Crystal record: V7W (I4/mmm)

V7W was modelled from V7Cr (I4/mmm) by replacing Cr by W.

Our DFT code relaxed the cell in r2SCAN, with our DFT code's soft PAW datasets, plane waves to 500 eV, Gaussian smearing of 0.1 eV. A copy was also relaxed with the hybrid HSE06 (our DFT code), PBEsol (our DFT code) and the machine-learned potential PET-OMat-S.

Computing times, on virtual CPUs of a shared AMD EPYC server
Method | k-points | One run
r2SCAN (our DFT code) | 10×10×10 | 68 s on 1 CPU
PBEsol (our DFT code) | 10×10×10 | 45 s on 1 CPU
OFR2 (VASP) | 10×10×10 | not given
r2SCAN (our DFT code, second run) | 10×10×10 | 33 s on 1 CPU
HSE06 (our DFT code) | 8×8×8 | 32 s on 8 CPUs
HISS (our DFT code) | 8×8×8 | 44 s on 8 CPUs
PET-OMat-S | n/a | under 1 s on 1 CPU
One run is the wall time to compute the 8-atom cell from scratch, at fixed geometry with those k-points, plus any analysis of its bands, orbitals and charges, which differs between methods.

HSE06 tends to make a metal's bands too wide and its moments too large, so a GGA is often nearer to measurement. The density of states is a broadened average over interpolated bands, and can be 20% or more from the value at the Fermi level itself.

The crystal is tetragonal (I4/mmm). Its primitive cell in extended XYZ format, in Å:
8
Lattice="0 -4.2537 0 -4.2537 0 0 2.1268 -2.1268 -6.0069" pbc="T T T"
V 0 0 0
V -2.127 -2.127 -3.037
V 0 -4.254 -2.97
V -2.127 -4.254 -4.489
V 0 -2.127 -1.518
V 0 -2.127 -4.489
V -2.127 -4.254 -1.518
W -2.127 -2.127 0

Property | r2SCAN | HSE06 | PBEsol | PET-OMat-S
Formation energy (eV/atom) | −0.022 | −0.018 | −0.023 | −0.019
Volume per atom (Å³) | 13.59 | 13.37 | 13.29 | 13.78
Bulk modulus (GPa) | n/a | n/a | 211 | 179
Density of states at E_F (states/eV per atom) | 1.51 | 1.16 | 1.53 | n/a
Shear modulus (GPa) | n/a | n/a | 48 | 23
Debye temperature from elasticity (K) | n/a | n/a | 340 | 240
Highest phonon at Γ (cm⁻¹) | 280 | 280 | 282 | 270

It has no band gap in r2SCAN, and the states at the Fermi level are mainly V d. It has none in HSE06 or HISS either.

At 0 K, r2SCAN finds no imaginary vibration at the zone centre.